Orthorhombic VPt2NiSi2 from first principles

VPt2NiSi2 was derived from VCo2NiSi2 (Pmc21; itself made from VCoSi by substitution) by replacing Co by Pt.

The geometry is from PBE (VASP, 500 eV cutoff) under symmetry constraints. Values from the machine-learned potential SevenNet-0 follow a separate relaxation.

Computing times, on virtual CPUs of a shared server
Method | k-points | One run
PBE (VASP) | 9×5×6 | 3.5 min on 8 CPUs
revTPSS (VASP) | 9×5×6 | 17 min on 16 CPUs
SevenNet-0 | n/a | under 1 s on 1 CPU
One run is the wall time to compute the 12-atom cell from scratch, at fixed geometry with those k-points, plus any analysis of its bands, orbitals and charges, which differs between methods.

The density of states is a broadened average over interpolated bands, and can be 20% or more from the value at the Fermi level itself. The spins were started parallel, and another order may lie lower.

{"space_group": "Pmc21 (No. 26)", "abc_angstrom": [3.75, 7.442, 6.096], "angles": [90, 90, 90], "sites": [["Si", "2b", 0.5, 0.3644, 0.2435], ["Si", "2a", 0, 0.1253, 0.7477], ["V", "2a", 0, 0.5711, 0.0324], ["Pt", "2b", 0.5, 0.6732, 0.3429], ["Pt", "2a", 0, 0.1758, 0.1475], ["Ni", "2b", 0.5, 0.1202, 0.486]]}

At 0 K, SevenNet-0 finds it unstable, with imaginary vibration at the zone centre (down to 40i cm⁻¹).

Property | PBE | SevenNet-0
Formation energy (eV/atom) | −0.557 | −0.593
Spin moment per atom (μB) | 0.30 | n/a
Volume per atom (Å³) | 14.18 | 13.79
Density of states within 0.4 eV of E_F (states/eV per atom) | 0.65 | n/a

It has no band gap in PBE. Local-orbital PBE in the program CP2K has no result, as it failed a test of convergence.